Relaxed structures: Li3Sb

Films of Li3Sb with (11-20) faces were cut to different thicknesses. Each has the bulk's composition, and bare surfaces. The in-plane lattice was held at the bulk's, and all atoms relaxed.

Li3Sb (P63/mmc), relaxed in LDA:
{"group": "P6_3/mmc", "cell": {"a": 4.565, "c": 8.115}, "sites": [["Li", "2b", 0, 0, 0.25], ["Li", "4f", "1/3", "2/3", 0.5882], ["Sb", "2c", "1/3", "2/3", 0.25]]}

The (11-20) surface of Li3Sb (P63/mmc), 4.6 Å film, relaxed in LDA:
16
Lattice="8.1153 0 0 0 7.9062 0 0 0 15.2824" pbc="T T F"
Li 6.086 3.665 6.278
Li 2.029 4.241 6.278
Li 0.643 1.204 6.727
Li 3.415 1.204 6.727
Li 4.7 6.703 6.727
Li 7.473 6.703 6.727
Sb 6.086 1.128 6.784
Sb 2.029 6.778 6.784
Sb 2.029 2.825 8.498
Sb 6.086 5.081 8.498
Li 4.7 2.749 8.556
Li 7.473 2.749 8.556
Li 0.643 5.157 8.556
Li 3.415 5.157 8.556
Li 2.029 0.288 9.004
Li 6.086 7.618 9.004

The (11-20) surface of Li3Sb (P63/mmc), 6.8 Å film, relaxed in LDA:
24
Lattice="8.1153 0 0 0 7.9062 0 0 0 17.5649" pbc="T T F"
Sb 6.086 1.184 6.464
Li 6.086 3.735 6.51
Li 2.029 4.171 6.51
Sb 2.029 6.722 6.464
Li 0.618 1.176 6.688
Li 3.44 1.176 6.688
Li 4.676 6.73 6.688
Li 7.497 6.73 6.688
Li 2.029 0.004 8.782
Li 4.803 2.533 8.782
Li 7.37 2.533 8.782
Sb 2.029 2.707 8.782
Sb 6.086 5.199 8.782
Li 0.745 5.373 8.782
Li 3.313 5.373 8.782
Li 6.086 7.902 8.782
Li 0.618 1.176 10.877
Li 3.44 1.176 10.877
Li 4.676 6.73 10.877
Li 7.497 6.73 10.877
Sb 6.086 1.184 11.101
Li 6.086 3.735 11.055
Li 2.029 4.171 11.055
Sb 2.029 6.722 11.101

The (11-20) surface of Li3Sb (P63/mmc), 9.1 Å film, relaxed in LDA:
32
Lattice="8.1153 0 0 0 7.9062 0 0 0 19.8473" pbc="T T F"
Li 6.086 3.737 6.41
Li 2.029 4.169 6.41
Sb 6.086 1.189 6.595
Sb 2.029 6.717 6.595
Li 0.633 1.17 6.713
Li 3.424 1.17 6.713
Li 4.691 6.736 6.713
Li 7.482 6.736 6.713
Sb 2.029 2.694 8.632
Sb 6.086 5.212 8.632
Li 4.775 2.593 8.754
Li 7.398 2.593 8.754
Li 0.718 5.313 8.754
Li 3.34 5.313 8.754
Li 2.029 0.032 8.913
Li 6.086 7.874 8.913
Li 6.086 3.921 10.934
Li 2.029 3.986 10.934
Li 0.718 1.36 11.093
Li 3.34 1.36 11.093
Li 4.775 6.546 11.093
Li 7.398 6.546 11.093
Sb 6.086 1.259 11.215
Sb 2.029 6.647 11.215
Li 4.691 2.783 13.135
Li 7.482 2.783 13.135
Li 0.633 5.123 13.135
Li 3.424 5.123 13.135
Sb 2.029 2.764 13.252
Sb 6.086 5.142 13.252
Li 2.029 0.216 13.437
Li 6.086 7.69 13.437

The (11-20) surface of Li3Sb (P63/mmc), 11.4 Å film, relaxed in LDA:
40
Lattice="8.1153 0 0 0 7.9062 0 0 0 22.1298" pbc="T T F"
Sb 6.086 1.197 6.53
Li 6.086 3.749 6.459
Li 2.029 4.157 6.459
Sb 2.029 6.709 6.53
Li 0.628 1.171 6.699
Li 3.43 1.171 6.699
Li 4.686 6.735 6.699
Li 7.487 6.735 6.699
Sb 2.029 2.688 8.703
Sb 6.086 5.218 8.703
Li 2.029 0.024 8.835
Li 4.791 2.583 8.771
Li 7.382 2.583 8.771
Li 0.733 5.324 8.771
Li 3.324 5.324 8.771
Li 6.086 7.882 8.835
Li 0.697 1.316 11.065
Li 3.36 1.316 11.065
Sb 6.086 1.307 11.065
Li 6.086 3.938 11.065
Li 2.029 3.969 11.065
Sb 2.029 6.599 11.065
Li 4.755 6.59 11.065
Li 7.418 6.59 11.065
Li 2.029 0.024 13.295
Li 6.086 7.882 13.295
Li 4.791 2.583 13.359
Li 7.382 2.583 13.359
Sb 2.029 2.688 13.426
Sb 6.086 5.218 13.426
Li 0.733 5.324 13.359
Li 3.324 5.324 13.359
Li 0.628 1.171 15.431
Li 3.43 1.171 15.431
Li 4.686 6.735 15.431
Li 7.487 6.735 15.431
Sb 6.086 1.197 15.6
Sb 2.029 6.709 15.6
Li 6.086 3.749 15.671
Li 2.029 4.157 15.671
